Relaxed structures: PbSc2TiO6

In PbSc2TiO6 at 6 GPa, every Sc atom was replaced by Al, La or Bi. Each began in the structure of PbSc2TiO6, and the atoms and the lattice relaxed at 6 GPa within its symmetry.

PbSc2TiO6 (R32), at 6 GPa, relaxed in r2SCAN+rVV10 (VASP):
{"group": "R32", "cell": {"a": 5.521, "c": 13.741}, "sites": [["O", "9d", 0, 0.332, 0], ["O", "9e", 0, 0.5752, 0.5], ["Pb", "3b", 0, 0, 0.5], ["Sc", "6c", 0, 0, 0.248], ["Ti", "3a", 0, 0, 0]]}

PbAl2TiO6 (R32), at 6 GPa, relaxed in r2SCAN (VASP):
{"group": "R32", "cell": {"a": 5.18, "c": 12.862}, "sites": [["Al", "6c", 0, 0, 0.2454], ["O", "9d", 0, 0.3687, 0], ["O", "9e", 0, 0.5491, 0.5], ["Pb", "3b", 0, 0, 0.5], ["Ti", "3a", 0, 0, 0]]}

PbAl2TiO6 (R32), at 6 GPa, relaxed in PBE (VASP):
{"group": "R32", "cell": {"a": 5.223, "c": 13.007}, "sites": [["Al", "6c", 0, 0, 0.2449], ["O", "9d", 0, 0.3663, 0], ["O", "9e", 0, 0.5498, 0.5], ["Pb", "3b", 0, 0, 0.5], ["Ti", "3a", 0, 0, 0]]}

PbAl2TiO6 (R32), at 6 GPa, relaxed in r2SCAN+rVV10 (VASP):
{"group": "R32", "cell": {"a": 5.164, "c": 12.766}, "sites": [["Al", "6c", 0, 0, 0.2459], ["O", "9d", 0, 0.3711, 0], ["O", "9e", 0, 0.549, 0.5], ["Pb", "3b", 0, 0, 0.5], ["Ti", "3a", 0, 0, 0]]}

PbAl2TiO6 (R32), at 6 GPa, relaxed in LDA (CP2K):
{"group": "R32", "cell": {"a": 5.124, "c": 12.641}, "sites": [["Al", "6c", 0, 0, 0.2462], ["O", "9d", 0, 0.3694, 0], ["O", "9e", 0, 0.5523, 0.5], ["Pb", "3b", 0, 0, 0.5], ["Ti", "3a", 0, 0, 0]]}

PbLa2TiO6 (R32), at 6 GPa, relaxed in r2SCAN (VASP):
{"group": "R32", "cell": {"a": 6.073, "c": 15.143}, "sites": [["La", "6c", 0, 0, 0.2507], ["O", "9d", 0, 0.2944, 0], ["O", "9e", 0, 0.6173, 0.5], ["Pb", "3b", 0, 0, 0.5], ["Ti", "3a", 0, 0, 0]]}

PbLa2TiO6 (R32), at 6 GPa, relaxed in PBE (VASP):
{"group": "R32", "cell": {"a": 6.087, "c": 15.335}, "sites": [["La", "6c", 0, 0, 0.2501], ["O", "9d", 0, 0.2951, 0], ["O", "9e", 0, 0.6162, 0.5], ["Pb", "3b", 0, 0, 0.5], ["Ti", "3a", 0, 0, 0]]}

PbLa2TiO6 (R32), at 6 GPa, relaxed in r2SCAN+rVV10 (VASP):
{"group": "R32", "cell": {"a": 6.07, "c": 14.948}, "sites": [["La", "6c", 0, 0, 0.2515], ["O", "9d", 0, 0.2951, 0], ["O", "9e", 0, 0.618, 0.5], ["Pb", "3b", 0, 0, 0.5], ["Ti", "3a", 0, 0, 0]]}

PbLa2TiO6 (R32), at 6 GPa, relaxed in LDA (CP2K):
{"group": "R32", "cell": {"a": 6.023, "c": 14.723}, "sites": [["La", "6c", 0, 0, 0.2527], ["O", "9d", 0, 0.2944, 0], ["O", "9e", 0, 0.6219, 0.5], ["Pb", "3b", 0, 0, 0.5], ["Ti", "3a", 0, 0, 0]]}

PbBi2TiO6 (R32), at 6 GPa, relaxed in r2SCAN (VASP):
{"group": "R32", "cell": {"a": 5.998, "c": 14.718}, "sites": [["Bi", "6c", 0, 0, 0.2495], ["O", "9d", 0, 0.2972, 0], ["O", "9e", 0, 0.6048, 0.5], ["Pb", "3b", 0, 0, 0.5], ["Ti", "3a", 0, 0, 0]]}

PbBi2TiO6 (R32), at 6 GPa, relaxed in PBE (VASP):
{"group": "R32", "cell": {"a": 6.027, "c": 14.985}, "sites": [["Bi", "6c", 0, 0, 0.2487], ["O", "9d", 0, 0.2973, 0], ["O", "9e", 0, 0.6063, 0.5], ["Pb", "3b", 0, 0, 0.5], ["Ti", "3a", 0, 0, 0]]}

PbBi2TiO6 (R32), at 6 GPa, relaxed in r2SCAN+rVV10 (VASP):
{"group": "R32", "cell": {"a": 5.993, "c": 14.462}, "sites": [["Bi", "6c", 0, 0, 0.251], ["O", "9d", 0, 0.2982, 0], ["O", "9e", 0, 0.606, 0.5], ["Pb", "3b", 0, 0, 0.5], ["Ti", "3a", 0, 0, 0]]}

PbBi2TiO6 (R32), at 6 GPa, relaxed in LDA (CP2K):
{"group": "R32", "cell": {"a": 5.968, "c": 14.293}, "sites": [["Bi", "6c", 0, 0, 0.2509], ["O", "9d", 0, 0.2965, 0], ["O", "9e", 0, 0.613, 0.5], ["Pb", "3b", 0, 0, 0.5], ["Ti", "3a", 0, 0, 0]]}
